Relaxed structures: MgCd2Se3

The Mg and Cd atoms of MgCd2Se3 were arranged in different patterns on the sites that they share. All patterns used one cell of 12 atoms with 6 of these sites, and the atoms and the lattice relaxed.

MgCd2Se3 (P3m1), P3m1 order with 33% unlike pairs, relaxed in PBE (VASP):
{"group": "P3m1", "cell": {"a": 4.344, "c": 21.187}, "sites": [["Cd", "1a", 0, 0, 0.833], ["Cd", "1b", "1/3", "2/3", 0.0034], ["Cd", "1b", "1/3", "2/3", 0.3326], ["Cd", "1b", "1/3", "2/3", 0.6622], ["Mg", "1a", 0, 0, 0.17], ["Mg", "1a", 0, 0, 0.4995], ["Se", "1a", 0, 0, 0.0471], ["Se", "1a", 0, 0, 0.3767], ["Se", "1a", 0, 0, 0.7061], ["Se", "1b", "1/3", "2/3", 0.2058], ["Se", "1b", "1/3", "2/3", 0.5354], ["Se", "1b", "1/3", "2/3", 0.8765]]}

MgCd2Se3 (P3m1), P3m1 order with 17% unlike pairs, relaxed in PBE (VASP):
{"group": "P3m1", "cell": {"a": 4.345, "c": 21.18}, "sites": [["Cd", "1a", 0, 0, 0.1683], ["Cd", "1a", 0, 0, 0.827], ["Cd", "1b", "1/3", "2/3", 0.3387], ["Cd", "1b", "1/3", "2/3", 0.9978], ["Mg", "1a", 0, 0, 0.5052], ["Mg", "1b", "1/3", "2/3", 0.664], ["Se", "1a", 0, 0, 0.0412], ["Se", "1a", 0, 0, 0.3823], ["Se", "1a", 0, 0, 0.7], ["Se", "1b", "1/3", "2/3", 0.2117], ["Se", "1b", "1/3", "2/3", 0.5415], ["Se", "1b", "1/3", "2/3", 0.8707]]}
